Crystal record: Al2PBr (Pmn21)

This crystal was built from In2PBr (Pmn21; itself made from InS by substitution) by replacing In by Al.

Quantum ESPRESSO relaxed the cell in PBEsol, with GBRV 1.5 ultrasoft PBEsol pseudopotentials, cutoffs of 50 Ry for the orbitals and 400 Ry for the density, and Gaussian smearing of 0.02 eV. That geometry also served for revTPSS (VASP). A copy was also relaxed with the machine-learned potential SevenNet-0.

Computing times, on virtual CPUs of a shared server
Method | k-points | One run
PBEsol (Quantum ESPRESSO) | 6×5×2 | 1.7 min on 4 CPUs
PBE+D3 (VASP) | 6×5×2 | not given
revTPSS (VASP) | 6×5×2 | not given
SevenNet-0 | n/a | under 1 s on 1 CPU
One run is the wall time to compute the 8-atom cell from scratch, at fixed geometry with those k-points, plus any analysis of its bands, orbitals and charges, which differs between methods.

An atom moved by 1.1 Å as the cell relaxed, so its bonds may not be those that it was built with. The cell's proportions changed by 52% as it relaxed. The formation energy's elemental references include the Br2 molecule and orthorhombic P.

The crystal is orthorhombic (Pmn21). Its primitive cell in POSCAR format:
Al2PBr
1.0
3.8275 0 0
0 5.8621 0
0 0 9.5302
P Br Al
2 2 4
Direct
0.5 0.0886 0.1623
0 0.9114 0.6623
0.5 0.4377 0.8359
0 0.5623 0.3359
0.5 0.122 0.6275
0.5 0.273 0.3743
0 0.727 0.8743
0 0.878 0.1275

Property | Method and value
Band gap (eV) | PBEsol gives 1.25, revTPSS gives 1.46
Formation energy (eV/atom) | PBEsol gives −0.307, SevenNet-0 gives −0.416
Volume per atom (Å³) | PBEsol gives 26.73, SevenNet-0 gives 27.13
Bulk modulus (GPa) | SevenNet-0 gives 21
Harmonic-mean electron mass (m_e) | revTPSS gives 0.889

In PBEsol the gap is indirect; the valence edge is mainly Al p and P p. Local-orbital revPBE+D3(BJ) in the program CP2K has no result, as it relaxes the crystal to another structure.

At 0 K, SevenNet-0 finds no imaginary vibration in a supercell of 64 atoms.